Relaxed structures: CaCu2Si

In CaCu2Si, one Cu atom in 16 was replaced by Zn, Ag or Pt. All runs used one cell of 32 atoms, in which the atoms and the lattice relaxed.

CaCu2Si (P63/mmc), relaxed in PBEsol:
{"group": "P6_3/mmc", "cell": {"a": 4.045, "c": 9.809}, "sites": [["Ca", "2c", "1/3", "2/3", 0.25], ["Cu", "4f", "1/3", "2/3", 0.5456], ["Si", "2a", 0, 0, 0]]}

CaCu2Si (P63/mmc), relaxed in r2SCAN+D3(BJ):
{"group": "P6_3/mmc", "cell": {"a": 4.039, "c": 9.778}, "sites": [["Ca", "2c", "1/3", "2/3", 0.25], ["Cu", "4f", "1/3", "2/3", 0.546], ["Si", "2a", 0, 0, 0]]}

CaCu2Si (P63/mmc), relaxed in HSE06:
{"group": "P6_3/mmc", "cell": {"a": 4.109, "c": 9.947}, "sites": [["Ca", "2c", "1/3", "2/3", 0.25], ["Cu", "4f", "1/3", "2/3", 0.5439], ["Si", "2a", 0, 0, 0]]}

CaCu2Si (P63/mmc), relaxed in HSE12s:
{"group": "P6_3/mmc", "cell": {"a": 4.124, "c": 9.936}, "sites": [["Ca", "2c", "1/3", "2/3", 0.25], ["Cu", "4f", "1/3", "2/3", 0.5439], ["Si", "2a", 0, 0, 0]]}

Zn substituting for Cu in CaCu2Si (P63/mmc), 1 in 16, relaxed in r2SCAN:
{"group": "P3m1", "cell": {"a": 8.142, "c": 9.924}, "sites": [["Ca", "1a", 0, 0, 0.2498], ["Ca", "1c", "2/3", "1/3", 0.7488], ["Ca", "3d", 0.0007, 0.5004, 0.25], ["Ca", "3d", 0.1702, 0.3404, 0.7523], ["Cu", "1a", 0, 0, 0.9507], ["Cu", "1c", "2/3", "1/3", 0.0416], ["Cu", "1c", "2/3", "1/3", 0.4558], ["Cu", "3d", 0.0008, 0.5004, 0.5434], ["Cu", "3d", 0.1659, 0.3317, 0.4558], ["Cu", "3d", 0.1663, 0.3326, 0.044], ["Cu", "3d", 0.5002, 0.0003, 0.957], ["Si", "1b", "1/3", "2/3", 0.0024], ["Si", "1b", "1/3", "2/3", 0.5035], ["Si", "3d", 0.3327, 0.1664, 0.0006], ["Si", "3d", 0.3367, 0.1684, 0.4906], ["Zn", "1a", 0, 0, 0.5659]]}

Zn substituting for Cu in CaCu2Si (P63/mmc), 1 in 16, relaxed in PBEsol:
{"group": "P3m1", "cell": {"a": 8.106, "c": 9.808}, "sites": [["Ca", "1a", 0, 0, 0.2497], ["Ca", "1c", "2/3", "1/3", 0.7489], ["Ca", "3d", 0.0008, 0.5004, 0.25], ["Ca", "3d", 0.1708, 0.3417, 0.7524], ["Cu", "1a", 0, 0, 0.9477], ["Cu", "1c", "2/3", "1/3", 0.0434], ["Cu", "1c", "2/3", "1/3", 0.4539], ["Cu", "3d", 0.0006, 0.5003, 0.545], ["Cu", "3d", 0.1658, 0.3317, 0.4542], ["Cu", "3d", 0.1662, 0.3324, 0.046], ["Cu", "3d", 0.5002, 0.0003, 0.9556], ["Si", "1b", "1/3", "2/3", 0.0021], ["Si", "1b", "1/3", "2/3", 0.5032], ["Si", "3d", 0.3324, 0.1662, 0.0005], ["Si", "3d", 0.3366, 0.1683, 0.4905], ["Zn", "1a", 0, 0, 0.5687]]}

Zn substituting for Cu in CaCu2Si (P63/mmc), 1 in 16, relaxed in r2SCAN+D3(BJ):
{"group": "P3m1", "cell": {"a": 8.096, "c": 9.777}, "sites": [["Ca", "1a", 0, 0, 0.2495], ["Ca", "1c", "2/3", "1/3", 0.7491], ["Ca", "3d", 0.0007, 0.5004, 0.2499], ["Ca", "3d", 0.1706, 0.3412, 0.7522], ["Cu", "1a", 0, 0, 0.9474], ["Cu", "1c", "2/3", "1/3", 0.0439], ["Cu", "1c", "2/3", "1/3", 0.4538], ["Cu", "3d", 0.0007, 0.5003, 0.5454], ["Cu", "3d", 0.1658, 0.3317, 0.4539], ["Cu", "3d", 0.1662, 0.3324, 0.046], ["Cu", "3d", 0.5002, 0.0004, 0.955], ["Si", "1b", "1/3", "2/3", 0.0024], ["Si", "1b", "1/3", "2/3", 0.5026], ["Si", "3d", 0.3326, 0.1663, 0.0006], ["Si", "3d", 0.3365, 0.1682, 0.4914], ["Zn", "1a", 0, 0, 0.5679]]}

Zn substituting for Cu in CaCu2Si (P63/mmc), 1 in 16, relaxed in HSE06:
{"group": "P3m1", "cell": {"a": 8.235, "c": 9.955}, "sites": [["Ca", "1a", 0, 0, 0.249], ["Ca", "1c", "2/3", "1/3", 0.7496], ["Ca", "3d", 0.0002, 0.5001, 0.25], ["Ca", "3d", 0.1702, 0.3403, 0.7525], ["Cu", "1a", 0, 0, 0.9488], ["Cu", "1c", "2/3", "1/3", 0.0418], ["Cu", "1c", "2/3", "1/3", 0.4565], ["Cu", "3d", 0.0008, 0.5004, 0.5432], ["Cu", "3d", 0.1659, 0.3317, 0.4556], ["Cu", "3d", 0.1661, 0.3323, 0.044], ["Cu", "3d", 0.5002, 0.0003, 0.9575], ["Si", "1b", "1/3", "2/3", 0.0026], ["Si", "1b", "1/3", "2/3", 0.5043], ["Si", "3d", 0.3326, 0.1663, 0.0005], ["Si", "3d", 0.3366, 0.1683, 0.4902], ["Zn", "1a", 0, 0, 0.5664]]}

Zn substituting for Cu in CaCu2Si (P63/mmc), 1 in 16, relaxed in HSE12s:
{"group": "P3m1", "cell": {"a": 8.266, "c": 9.947}, "sites": [["Ca", "1a", 0, 0, 0.2482], ["Ca", "1c", "2/3", "1/3", 0.7501], ["Ca", "3d", 0.0002, 0.5001, 0.2498], ["Ca", "3d", 0.1701, 0.3402, 0.7527], ["Cu", "1a", 0, 0, 0.9491], ["Cu", "1c", "2/3", "1/3", 0.0425], ["Cu", "1c", "2/3", "1/3", 0.4564], ["Cu", "3d", 0.0007, 0.5004, 0.5433], ["Cu", "3d", 0.166, 0.3321, 0.4554], ["Cu", "3d", 0.1662, 0.3323, 0.044], ["Cu", "3d", 0.5002, 0.0004, 0.9575], ["Si", "1b", "1/3", "2/3", 0.0027], ["Si", "1b", "1/3", "2/3", 0.5045], ["Si", "3d", 0.3327, 0.1664, 0.0004], ["Si", "3d", 0.3367, 0.1683, 0.4909], ["Zn", "1a", 0, 0, 0.5646]]}

Ag substituting for Cu in CaCu2Si (P63/mmc), 1 in 16, relaxed in r2SCAN:
{"group": "P3m1", "cell": {"a": 8.163, "c": 9.943}, "sites": [["Ag", "1a", 0, 0, 0.5748], ["Ca", "1a", 0, 0, 0.2524], ["Ca", "1c", "2/3", "1/3", 0.7484], ["Ca", "3d", 0, 0.5, 0.2493], ["Ca", "3d", 0.1727, 0.3454, 0.7534], ["Cu", "1a", 0, 0, 0.9527], ["Cu", "1c", "2/3", "1/3", 0.0415], ["Cu", "1c", "2/3", "1/3", 0.4562], ["Cu", "3d", 0.0002, 0.5001, 0.5417], ["Cu", "3d", 0.1661, 0.3323, 0.0439], ["Cu", "3d", 0.1678, 0.3357, 0.455], ["Cu", "3d", 0.5003, 0.0005, 0.9574], ["Si", "1b", "1/3", "2/3", 0.0045], ["Si", "1b", "1/3", "2/3", 0.508], ["Si", "3d", 0.3329, 0.1665, 0.9992], ["Si", "3d", 0.339, 0.1695, 0.4872]]}

Ag substituting for Cu in CaCu2Si (P63/mmc), 1 in 16, relaxed in PBEsol:
{"group": "P3m1", "cell": {"a": 8.124, "c": 9.832}, "sites": [["Ag", "1a", 0, 0, 0.5761], ["Ca", "1a", 0, 0, 0.252], ["Ca", "1c", "2/3", "1/3", 0.7486], ["Ca", "3d", 0.0001, 0.5, 0.2494], ["Ca", "3d", 0.1732, 0.3463, 0.7534], ["Cu", "1a", 0, 0, 0.9495], ["Cu", "1c", "2/3", "1/3", 0.0431], ["Cu", "1c", "2/3", "1/3", 0.4546], ["Cu", "3d", 0.166, 0.3321, 0.0459], ["Cu", "3d", 0.1678, 0.3357, 0.4533], ["Cu", "3d", 0.5001, 0.0001, 0.5432], ["Cu", "3d", 0.5002, 0.0005, 0.9563], ["Si", "1b", "1/3", "2/3", 0.004], ["Si", "1b", "1/3", "2/3", 0.5079], ["Si", "3d", 0.3326, 0.1663, 0.9995], ["Si", "3d", 0.3383, 0.1692, 0.4872]]}

Ag substituting for Cu in CaCu2Si (P63/mmc), 1 in 16, relaxed in r2SCAN+D3(BJ):
{"group": "P3m1", "cell": {"a": 8.115, "c": 9.794}, "sites": [["Ag", "1a", 0, 0, 0.578], ["Ca", "1a", 0, 0, 0.2523], ["Ca", "1c", "2/3", "1/3", 0.7483], ["Ca", "3d", 0.0002, 0.5001, 0.2494], ["Ca", "3d", 0.1733, 0.3466, 0.7533], ["Cu", "1a", 0, 0, 0.9487], ["Cu", "1c", "2/3", "1/3", 0.0435], ["Cu", "1c", "2/3", "1/3", 0.4539], ["Cu", "3d", 0.0001, 0.5, 0.5438], ["Cu", "3d", 0.166, 0.332, 0.0459], ["Cu", "3d", 0.1677, 0.3353, 0.4532], ["Cu", "3d", 0.5003, 0.0006, 0.9556], ["Si", "1b", "1/3", "2/3", 0.0041], ["Si", "1b", "1/3", "2/3", 0.5063], ["Si", "3d", 0.3327, 0.1664, 0.9994], ["Si", "3d", 0.3388, 0.1694, 0.4877]]}

Ag substituting for Cu in CaCu2Si (P63/mmc), 1 in 16, relaxed in HSE06:
{"group": "P3m1", "cell": {"a": 8.255, "c": 9.968}, "sites": [["Ag", "1a", 0, 0, 0.5716], ["Ca", "1a", 0, 0, 0.252], ["Ca", "1c", "2/3", "1/3", 0.7493], ["Ca", "3d", 0.1722, 0.3445, 0.7534], ["Ca", "3d", 0.5003, 0.0007, 0.2491], ["Cu", "1a", 0, 0, 0.9533], ["Cu", "1c", "2/3", "1/3", 0.0422], ["Cu", "1c", "2/3", "1/3", 0.4571], ["Cu", "3d", 0, 0.5, 0.5417], ["Cu", "3d", 0.1661, 0.3323, 0.0441], ["Cu", "3d", 0.168, 0.336, 0.4547], ["Cu", "3d", 0.5003, 0.0005, 0.9576], ["Si", "1b", "1/3", "2/3", 0.006], ["Si", "1b", "1/3", "2/3", 0.5112], ["Si", "3d", 0.3331, 0.1665, 0.9983], ["Si", "3d", 0.3388, 0.1694, 0.4869]]}

Ag substituting for Cu in CaCu2Si (P63/mmc), 1 in 16, relaxed in HSE12s:
{"group": "P3m1", "cell": {"a": 8.286, "c": 9.96}, "sites": [["Ag", "1a", 0, 0, 0.5703], ["Ca", "1a", 0, 0, 0.2517], ["Ca", "1c", "2/3", "1/3", 0.7496], ["Ca", "3d", 0.172, 0.3439, 0.7534], ["Ca", "3d", 0.5005, 0.0009, 0.249], ["Cu", "1a", 0, 0, 0.9537], ["Cu", "1c", "2/3", "1/3", 0.0423], ["Cu", "1c", "2/3", "1/3", 0.4571], ["Cu", "3d", 0.1662, 0.3323, 0.0442], ["Cu", "3d", 0.1681, 0.3362, 0.4547], ["Cu", "3d", 0.5, 0.0001, 0.5418], ["Cu", "3d", 0.5002, 0.0005, 0.9576], ["Si", "1b", "1/3", "2/3", 0.0064], ["Si", "1b", "1/3", "2/3", 0.5123], ["Si", "3d", 0.3331, 0.1666, 0.998], ["Si", "3d", 0.3389, 0.1695, 0.4869]]}

Pt substituting for Cu in CaCu2Si (P63/mmc), 1 in 16, relaxed in r2SCAN:
{"group": "P3m1", "cell": {"a": 8.158, "c": 9.926}, "sites": [["Ca", "1a", 0, 0, 0.2522], ["Ca", "1c", "2/3", "1/3", 0.7504], ["Ca", "3d", 0.1657, 0.3313, 0.7479], ["Ca", "3d", 0.5008, 0.0017, 0.2497], ["Cu", "1a", 0, 0, 0.9623], ["Cu", "1c", "2/3", "1/3", 0.0434], ["Cu", "1c", "2/3", "1/3", 0.4583], ["Cu", "3d", 0.1669, 0.3339, 0.0429], ["Cu", "3d", 0.1703, 0.3406, 0.4519], ["Cu", "3d", 0.5, 0, 0.9565], ["Cu", "3d", 0.5002, 0.0004, 0.5423], ["Pt", "1a", 0, 0, 0.5525], ["Si", "1b", "1/3", "2/3", 0.5026], ["Si", "1b", "1/3", "2/3", 0.9983], ["Si", "3d", 0.3339, 0.167, 0.0011], ["Si", "3d", 0.3352, 0.1676, 0.5009]]}

Pt substituting for Cu in CaCu2Si (P63/mmc), 1 in 16, relaxed in PBEsol:
{"group": "P3m1", "cell": {"a": 8.119, "c": 9.824}, "sites": [["Ca", "1a", 0, 0, 0.2514], ["Ca", "1c", "2/3", "1/3", 0.7508], ["Ca", "3d", 0.166, 0.3319, 0.7485], ["Ca", "3d", 0.501, 0.0019, 0.2495], ["Cu", "1a", 0, 0, 0.9591], ["Cu", "1c", "2/3", "1/3", 0.0451], ["Cu", "1c", "2/3", "1/3", 0.4568], ["Cu", "3d", 0.1669, 0.3338, 0.0448], ["Cu", "3d", 0.1702, 0.3403, 0.4502], ["Cu", "3d", 0.5, 0, 0.9549], ["Cu", "3d", 0.5001, 0.0001, 0.544], ["Pt", "1a", 0, 0, 0.5537], ["Si", "1b", "1/3", "2/3", 0.503], ["Si", "1b", "1/3", "2/3", 0.9986], ["Si", "3d", 0.3338, 0.1669, 0.0013], ["Si", "3d", 0.3353, 0.1676, 0.5005]]}

Pt substituting for Cu in CaCu2Si (P63/mmc), 1 in 16, relaxed in r2SCAN+D3(BJ):
{"group": "P3m1", "cell": {"a": 8.111, "c": 9.782}, "sites": [["Ca", "1a", 0, 0, 0.2516], ["Ca", "1c", "2/3", "1/3", 0.7505], ["Ca", "3d", 0.1662, 0.3324, 0.7484], ["Ca", "3d", 0.5009, 0.0018, 0.2496], ["Cu", "1a", 0, 0, 0.9596], ["Cu", "1c", "2/3", "1/3", 0.0454], ["Cu", "1c", "2/3", "1/3", 0.4563], ["Cu", "3d", 0.1669, 0.3338, 0.0453], ["Cu", "3d", 0.1702, 0.3404, 0.4498], ["Cu", "3d", 0.5, 0, 0.9545], ["Cu", "3d", 0.5001, 0.0001, 0.5443], ["Pt", "1a", 0, 0, 0.5545], ["Si", "1b", "1/3", "2/3", 0.5038], ["Si", "1b", "1/3", "2/3", 0.9985], ["Si", "3d", 0.3339, 0.1669, 0.0012], ["Si", "3d", 0.3355, 0.1678, 0.5002]]}

Pt substituting for Cu in CaCu2Si (P63/mmc), 1 in 16, relaxed in HSE06:
{"group": "P3m1", "cell": {"a": 8.248, "c": 9.949}, "sites": [["Ca", "1a", 0, 0, 0.251], ["Ca", "1c", "2/3", "1/3", 0.7507], ["Ca", "3d", 0.1645, 0.3291, 0.7471], ["Ca", "3d", 0.5009, 0.0018, 0.2497], ["Cu", "1a", 0, 0, 0.9616], ["Cu", "1c", "2/3", "1/3", 0.0431], ["Cu", "1c", "2/3", "1/3", 0.4585], ["Cu", "3d", 0.0001, 0.5001, 0.9564], ["Cu", "3d", 0.167, 0.334, 0.042], ["Cu", "3d", 0.1704, 0.3409, 0.4528], ["Cu", "3d", 0.5005, 0.001, 0.5428], ["Pt", "1a", 0, 0, 0.5479], ["Si", "1b", "1/3", "2/3", 0.5003], ["Si", "1b", "1/3", "2/3", 0.9981], ["Si", "3d", 0.3339, 0.167, 0.0017], ["Si", "3d", 0.3339, 0.167, 0.5038]]}

Pt substituting for Cu in CaCu2Si (P63/mmc), 1 in 16, relaxed in HSE12s:
{"group": "P3m1", "cell": {"a": 8.277, "c": 9.944}, "sites": [["Ca", "1a", 0, 0, 0.2499], ["Ca", "1c", "2/3", "1/3", 0.7511], ["Ca", "3d", 0.1641, 0.3281, 0.7474], ["Ca", "3d", 0.5009, 0.0017, 0.2491], ["Cu", "1a", 0, 0, 0.9612], ["Cu", "1c", "2/3", "1/3", 0.0431], ["Cu", "1c", "2/3", "1/3", 0.4578], ["Cu", "3d", 0.0002, 0.5001, 0.9562], ["Cu", "3d", 0.167, 0.3341, 0.0419], ["Cu", "3d", 0.1706, 0.3412, 0.4532], ["Cu", "3d", 0.5006, 0.0012, 0.5433], ["Pt", "1a", 0, 0, 0.5454], ["Si", "1b", "1/3", "2/3", 0.4982], ["Si", "1b", "1/3", "2/3", 0.9978], ["Si", "3d", 0.3331, 0.1666, 0.5054], ["Si", "3d", 0.3339, 0.1669, 0.0019]]}
